Relaxed structures: SnSiC2

One point defect at a time was put into SnSiC2: C vacancy (next to 1 Si); Sn-on-Si antisite (site 1 of 2). The perfect cell has 32 atoms. Its lattice was held, and the atoms relaxed.

A neutral C vacancy (next to 1 Si) in SnSiC2 (P3m1), 32-atom cell, spin-polarized, relaxed in PBEsol (VASP):
{"group": "P3m1", "cell": {"a": 6.643, "c": 10.937}, "sites": [["C", "1a", 0, 0, 0.9745], ["C", "1b", "1/3", "2/3", 0.7499], ["C", "1c", "2/3", "1/3", 0.2528], ["C", "3d", 0.0011, 0.5005, 0.5262], ["C", "3d", 0.1666, 0.3332, 0.254], ["C", "3d", 0.3355, 0.1678, 0.7489], ["C", "3d", 0.5002, 0.0004, 0.9749], ["Si", "1a", 0, 0, 0.6994], ["Si", "1b", "1/3", "2/3", 0.924], ["Si", "3d", 0.0007, 0.5004, 0.6961], ["Si", "3d", 0.3344, 0.1672, 0.9232], ["Sn", "1a", 0, 0, 0.1758], ["Sn", "1c", "2/3", "1/3", 0.4487], ["Sn", "3d", 0.0012, 0.5006, 0.1772], ["Sn", "3d", 0.1584, 0.3167, 0.4514]]}

A neutral Sn-on-Si antisite (site 1 of 2) in SnSiC2 (P3m1), 32-atom cell, relaxed in PBEsol (VASP):
{"group": "P3m1", "cell": {"a": 6.643, "c": 10.937}, "sites": [["C", "1a", 0, 0, 0.733], ["C", "1b", "1/3", "2/3", 0.2576], ["C", "1c", "2/3", "1/3", 0.5274], ["C", "1c", "2/3", "1/3", 0.9751], ["C", "3d", 0.0006, 0.5003, 0.7498], ["C", "3d", 0.1674, 0.3347, 0.5242], ["C", "3d", 0.1805, 0.3609, 0.9819], ["C", "3d", 0.3341, 0.1671, 0.2532], ["Si", "1c", "2/3", "1/3", 0.6972], ["Si", "3d", 0.0051, 0.5026, 0.9242], ["Si", "3d", 0.1671, 0.3342, 0.6925], ["Sn", "1a", 0, 0, 0.9265], ["Sn", "1b", "1/3", "2/3", 0.4496], ["Sn", "1c", "2/3", "1/3", 0.1755], ["Sn", "3d", 0.1686, 0.3372, 0.1801], ["Sn", "3d", 0.3341, 0.167, 0.4495]]}
